Crystal record: Ba3Mg2Cu2Sb4 (P-3m1)

The starting structure is a calculated one, made by putting other elements into a structure from the Materials Project or the Crystallography Open Database and relaxing it with the learned potential PET-OMat.

We optimised the atoms and lattice with plane-wave r2SCAN in VASP, keeping the symmetry. For comparison we relaxed it with the hybrid HSE06 (VASP) and PBEsol (VASP).

Computing times, on virtual CPUs of a shared Intel Xeon server
Method | k-points | One run
r2SCAN (VASP) | 6×6×2 | 4.9 min on 4 CPUs
PBEsol (VASP) | 6×6×2 | 4.1 min on 1 CPU
SCAN (VASP) | 6×6×2 | 41 min on 2 CPUs
PBE0 (VASP) | 4×4×1 | 3.8 min on 16 CPUs
HSE06 (VASP) | 4×4×1 | 3.1 min on 16 CPUs
One run is the wall time to compute the 11-atom cell from scratch, at fixed geometry with those k-points, plus any analysis of its bands, orbitals and charges, which differs between methods. Semilocal runs correct the energies, forces and stresses of PBE0 (VASP) and HSE06 (VASP) for a coarse k-mesh, and a single run's time leaves them out.

Spin-orbit coupling is left out of the properties listed below, though the crystal holds Sb. The HSE06 k-mesh is coarse, which can put its gap about 0.05 eV off. A review of the runs doubts the band gap and harmonic-mean electron mass from HSE06 (VASP), as the k-points may have missed a band edge, or a crossing of bands.

data_Ba3Mg2Cu2Sb4
_symmetry_space_group_name_H-M 'P-3m1'
_symmetry_Int_Tables_number 164
_cell_length_a 4.683
_cell_length_b 4.683
_cell_length_c 17.746
_cell_angle_alpha 90
_cell_angle_beta 90
_cell_angle_gamma 120
loop_
_atom_site_label
_atom_site_fract_x
_atom_site_fract_y
_atom_site_fract_z
Mg1 0.3333 0.6667 0.4437
Cu1 0.6667 0.3333 0.1334
Sb1 0.3333 0.6667 0.133
Sb2 0.6667 0.3333 0.3924
Ba1 0 0 0
Ba2 0 0 0.2662

At 0 K, PBEsol finds no imaginary vibration at the zone centre.

Band gap (eV): r2SCAN gives 0.40, HSE06 gives 0.77, PBEsol gives 0.16
Formation energy (eV/atom): r2SCAN gives −0.887, HSE06 gives −0.895, PBEsol gives −0.730
Volume per atom (Å³): r2SCAN gives 30.64, HSE06 gives 30.62, PBEsol gives 29.53
Bulk modulus (GPa): r2SCAN gives 44, PBEsol gives 45
Harmonic-mean electron mass (m_e): r2SCAN gives 0.627, HSE06 gives 0.323
Harmonic-mean hole mass (m_e): r2SCAN gives 0.15, HSE06 gives 0.16

In r2SCAN the gap is indirect; the conduction edge is mainly Ba d and Cu p. PBE0 typically makes a semiconductor's gap 0.5 eV too wide. The hybrid PBE0 in the program VASP disagrees on the band gap, giving 1.34 eV.